Computed properties of Cs2RuF6 (Fm-3m)

Cs2RuF6 was built from K2RuF6 (Fm-3m) by replacing K by Cs.

VASP relaxed the cell in r2SCAN, with PBE PAW potentials (F, Ru_pv, Cs_sv), a 520 eV cutoff, Gaussian smearing of 0.1 eV. A copy was also relaxed with the machine-learned potential SevenNet-0.

Computing times, on virtual CPUs of a shared Intel Xeon server
Method | k-points | One run
r2SCAN (VASP) | 7×7×7 | not given
r2SCAN (GPAW) | 7×7×7 | 2.1 min on 8 CPUs
MGGAC (VASP) | 7×7×7 | not given
HSE12s (VASP) | 4×4×4 | not given
SevenNet-0 | n/a | under 1 s on 1 CPU
PBEsol+DMFT (w2dynamics) | 8×8×8 | not given
One run is the wall time to compute the 9-atom cell from scratch, at fixed geometry with those k-points, plus any analysis of its bands, orbitals and charges, which differs between methods. DMFT's k-points and times are for primitive cells, which can have fewer atoms, and one run covers its bands and all the iterations of its loop.

r2SCAN often misses the gap of magnetic compounds like this one. The spins were started parallel, and another order may lie lower.

The crystal is cubic (Fm-3m). Its primitive cell in POSCAR format:
Cs2RuF6
1.0
0 4.5036 4.5036
4.5036 0 4.5036
4.5036 4.5036 0
F Cs Ru
6 2 1
Direct
0.7854 0.2146 0.2146
0.2146 0.7854 0.7854
0.2146 0.7854 0.2146
0.7854 0.2146 0.7854
0.2146 0.2146 0.7854
0.7854 0.7854 0.2146
0.25 0.25 0.25
0.75 0.75 0.75
0 0 0

Ru has 6 F at 1.93 Å.

Formation energy (eV/atom): r2SCAN gives −2.594, SevenNet-0 gives −2.324
Spin moment per atom (μB): r2SCAN gives 0.22
Volume per atom (Å³): r2SCAN gives 20.30, SevenNet-0 gives 21.39
Bulk modulus (GPa): SevenNet-0 gives 15

It has no band gap in r2SCAN. Local-orbital LDA in the program SIESTA disagrees on the volume per atom, giving 17.07 Å³. The hybrid HSE06 in the program VASP has no result, as it failed a test of convergence. Dynamical mean-field theory (PBEsol+DMFT in w2dynamics; U = 4.8 eV and J = 0.62 eV on Ru d; a static U of 12 eV on F p) describes the paramagnet at 600 K. Such results depend on U and J, and a gap is typically 0.6 eV off. The paramagnet is an insulator, whose states are 81% Ru d just below the gap and 89% just above. It has a gap of about 1.9 eV and unscreened d moments of up to 1.8 μB.

At 0 K, SevenNet-0 finds no imaginary vibration in a supercell of 72 atoms.